Relaxed structures: UCu2Si2

Films of UCu2Si2 with (100) faces were cut to different thicknesses. Each has the bulk's composition, and bare surfaces. The in-plane lattice was held at the bulk's, and all atoms relaxed.

The (100) surface of UCu2Si2 (I4/mmm), 3.9 Å film, spin-polarized, relaxed in PBEsol:
10
Lattice="3.8984 0 0 0 9.941 0 0 0 14.9488" pbc="T T F"
Si 1.949 1.244 6.425
Si 1.949 8.697 6.425
Cu 0 2.503 6.521
Cu 0 7.439 6.521
U 1.949 4.971 6.79
U 0 0 8.159
Cu 1.949 2.468 8.428
Cu 1.949 7.473 8.428
Si 0 3.726 8.524
Si 0 6.215 8.524

The (100) surface of UCu2Si2 (I4/mmm), 5.8 Å film, spin-polarized, relaxed in PBEsol:
15
Lattice="3.8984 0 0 0 9.941 0 0 0 16.8977" pbc="T T F"
Si 1.949 1.183 6.433
Si 1.949 8.758 6.433
Cu 0 2.438 6.571
U 1.949 4.971 6.645
Cu 0 7.503 6.571
U 0 0 8.449
Cu 1.949 2.434 8.449
Si 0 3.802 8.449
Si 0 6.139 8.449
Cu 1.949 7.507 8.449
Cu 0 2.438 10.327
U 1.949 4.971 10.253
Cu 0 7.503 10.327
Si 1.949 1.183 10.464
Si 1.949 8.758 10.464

The (100) surface of UCu2Si2 (I4/mmm), 5.8 Å film, spin-polarized, relaxed in r2SCAN (doubtful):
15
Lattice="3.9766 0 0 0 10.0262 0 0 0 16.8977" pbc="T T F"
Si 1.988 1.182 6.391
Si 1.988 8.844 6.391
U 1.988 5.013 6.544
Cu 0 2.408 6.583
Cu 0 7.618 6.583
U 0 0 8.449
Cu 1.988 2.476 8.449
Si 0 3.816 8.449
Si 0 6.21 8.449
Cu 1.988 7.551 8.449
Cu 0 2.408 10.315
Cu 0 7.618 10.315
U 1.988 5.013 10.354
Si 1.988 1.182 10.506
Si 1.988 8.844 10.506

The (100) surface of UCu2Si2 (I4/mmm), 7.8 Å film, spin-polarized, relaxed in PBEsol:
20
Lattice="3.8984 0 0 0 9.941 0 0 0 18.8465" pbc="T T F"
Si 1.949 1.2 6.447
Si 1.949 8.741 6.447
Cu 0 2.447 6.565
U 1.949 4.971 6.597
Cu 0 7.494 6.565
U 0 0 8.429
Si 0 3.81 8.446
Si 0 6.131 8.446
Cu 1.949 2.472 8.469
Cu 1.949 7.469 8.469
Si 1.949 1.16 10.401
Cu 0 2.498 10.378
U 1.949 4.971 10.417
Cu 0 7.443 10.378
Si 1.949 8.781 10.401
U 0 0 12.249
Cu 1.949 2.524 12.281
Cu 1.949 7.417 12.281
Si 0 3.77 12.399
Si 0 6.171 12.399

The (100) surface of UCu2Si2 (I4/mmm), 7.8 Å film, spin-polarized, relaxed in r2SCAN:
20
Lattice="3.9766 0 0 0 10.0262 0 0 0 18.8465" pbc="T T F"
Si 1.988 1.207 6.386
Si 1.988 8.819 6.386
U 1.988 5.013 6.498
Cu 0 2.404 6.571
Cu 0 7.622 6.571
U 0 0 8.419
Si 0 3.826 8.41
Si 0 6.201 8.41
Cu 1.988 2.497 8.451
Cu 1.988 7.529 8.451
Si 1.988 1.188 10.437
Cu 0 2.516 10.396
U 1.988 5.013 10.428
Cu 0 7.51 10.396
Si 1.988 8.839 10.437
U 0 0 12.349
Cu 1.988 2.609 12.276
Cu 1.988 7.417 12.276
Si 0 3.806 12.461
Si 0 6.22 12.461
